Relaxed structures: HfCr5Ga2

In HfCr5Ga2, every Cr atom was replaced by Mo or W. Each began in the structure of HfCr5Ga2, and the atoms and the lattice relaxed within its symmetry.

HfCr5Ga2 (P-4m2), relaxed in SOGGA (VASP):
{"group": "P-4m2", "cell": {"a": 4.684, "c": 4.671}, "sites": [["Cr", "1d", 0, 0, 0.5], ["Cr", "4k", 0.2618, 0.5, 0.7533], ["Ga", "2g", 0, 0.5, 0.2717], ["Hf", "1a", 0, 0, 0]]}

HfCr5Ga2 (P-4m2), relaxed in LDA (GPAW):
{"group": "P-4m2", "cell": {"a": 4.665, "c": 4.639}, "sites": [["Cr", "1d", 0, 0, 0.5], ["Cr", "4k", 0.2676, 0.5, 0.7556], ["Ga", "2g", 0, 0.5, 0.2762], ["Hf", "1a", 0, 0, 0]]}

HfCr5Ga2 (P-4m2), relaxed in HSE12s (our DFT code):
{"group": "P-4m2", "cell": {"a": 4.737, "c": 4.686}, "sites": [["Cr", "1d", 0, 0, 0.5], ["Cr", "4k", 0.2827, 0.5, 0.7667], ["Ga", "2g", 0, 0.5, 0.2878], ["Hf", "1a", 0, 0, 0]]}

HfMo5Ga2 (P-4m2), relaxed in PBEsol (our DFT code):
{"group": "P-4m2", "cell": {"a": 4.971, "c": 5.002}, "sites": [["Ga", "2g", 0, 0.5, 0.2544], ["Hf", "1a", 0, 0, 0], ["Mo", "1d", 0, 0, 0.5], ["Mo", "4k", 0.2507, 0.5, 0.7465]]}

HfMo5Ga2 (P-4m2), relaxed in SOGGA (VASP):
{"group": "P-4m2", "cell": {"a": 4.964, "c": 4.987}, "sites": [["Ga", "2g", 0, 0.5, 0.2542], ["Hf", "1a", 0, 0, 0], ["Mo", "1d", 0, 0, 0.5], ["Mo", "4k", 0.2506, 0.5, 0.7466]]}

HfMo5Ga2 (P-4m2), relaxed in HSE12s (our DFT code):
{"group": "P-4m2", "cell": {"a": 4.988, "c": 5.007}, "sites": [["Ga", "2g", 0, 0.5, 0.2529], ["Hf", "1a", 0, 0, 0], ["Mo", "1d", 0, 0, 0.5], ["Mo", "4k", 0.25, 0.5, 0.745]]}

HfMo5Ga2 (P-4m2), relaxed in HSE06 (our DFT code):
{"group": "P-4m2", "cell": {"a": 4.994, "c": 5.011}, "sites": [["Ga", "2g", 0, 0.5, 0.2531], ["Hf", "1a", 0, 0, 0], ["Mo", "1d", 0, 0, 0.5], ["Mo", "4k", 0.2502, 0.5, 0.7453]]}

HfW5Ga2 (P-4m2), relaxed in PBEsol (our DFT code):
{"group": "P-4m2", "cell": {"a": 5.01, "c": 4.998}, "sites": [["Ga", "2g", 0, 0.5, 0.2491], ["Hf", "1a", 0, 0, 0], ["W", "1d", 0, 0, 0.5], ["W", "4k", 0.2498, 0.5, 0.7456]]}

HfW5Ga2 (P-4m2), relaxed in SOGGA (VASP):
{"group": "P-4m2", "cell": {"a": 5.005, "c": 4.985}, "sites": [["Ga", "2g", 0, 0.5, 0.2491], ["Hf", "1a", 0, 0, 0], ["W", "1d", 0, 0, 0.5], ["W", "4k", 0.2498, 0.5, 0.7458]]}

HfW5Ga2 (P-4m2), relaxed in LDA (GPAW):
{"group": "P-4m2", "cell": {"a": 4.975, "c": 4.967}, "sites": [["Ga", "2g", 0, 0.5, 0.2493], ["Hf", "1a", 0, 0, 0], ["W", "1d", 0, 0, 0.5], ["W", "4k", 0.2499, 0.5, 0.7456]]}

HfW5Ga2 (P-4m2), relaxed in HSE12s (our DFT code):
{"group": "P-4m2", "cell": {"a": 5.031, "c": 5.008}, "sites": [["Ga", "2g", 0, 0.5, 0.2469], ["Hf", "1a", 0, 0, 0], ["W", "1d", 0, 0, 0.5], ["W", "4k", 0.2496, 0.5, 0.7437]]}

HfW5Ga2 (P-4m2), relaxed in HSE06 (our DFT code):
{"group": "P-4m2", "cell": {"a": 5.035, "c": 5.011}, "sites": [["Ga", "2g", 0, 0.5, 0.247], ["Hf", "1a", 0, 0, 0], ["W", "1d", 0, 0, 0.5], ["W", "4k", 0.2496, 0.5, 0.7439]]}

HfMo5Ga2 (P-4m2), held on the lattice of HfCr5Ga2, relaxed in r2SCAN (our DFT code):
{"group": "P-4m2", "cell": {"a": 4.732, "c": 4.702}, "sites": [["Ga", "2g", 0, 0.5, 0.2532], ["Hf", "1a", 0, 0, 0], ["Mo", "1d", 0, 0, 0.5], ["Mo", "4k", 0.251, 0.5, 0.748]]}

HfMo5Ga2 (P-4m2), held on the lattice of HfCr5Ga2, relaxed in PBEsol (our DFT code):
{"group": "P-4m2", "cell": {"a": 4.7, "c": 4.683}, "sites": [["Ga", "2g", 0, 0.5, 0.2533], ["Hf", "1a", 0, 0, 0], ["Mo", "1d", 0, 0, 0.5], ["Mo", "4k", 0.251, 0.5, 0.748]]}

HfMo5Ga2 (P-4m2), held on the lattice of HfCr5Ga2, relaxed in SOGGA (VASP):
{"group": "P-4m2", "cell": {"a": 4.684, "c": 4.672}, "sites": [["Ga", "2g", 0, 0.5, 0.2532], ["Hf", "1a", 0, 0, 0], ["Mo", "1d", 0, 0, 0.5], ["Mo", "4k", 0.2509, 0.5, 0.748]]}

HfMo5Ga2 (P-4m2), held on the lattice of HfCr5Ga2, relaxed in HSE12s (our DFT code):
{"group": "P-4m2", "cell": {"a": 4.737, "c": 4.687}, "sites": [["Ga", "2g", 0, 0.5, 0.2536], ["Hf", "1a", 0, 0, 0], ["Mo", "1d", 0, 0, 0.5], ["Mo", "4k", 0.252, 0.5, 0.7477]]}

HfMo5Ga2 (P-4m2), held on the lattice of HfCr5Ga2, relaxed in HSE06 (our DFT code):
{"group": "P-4m2", "cell": {"a": 4.74, "c": 4.697}, "sites": [["Ga", "2g", 0, 0.5, 0.2535], ["Hf", "1a", 0, 0, 0], ["Mo", "1d", 0, 0, 0.5], ["Mo", "4k", 0.2518, 0.5, 0.7477]]}
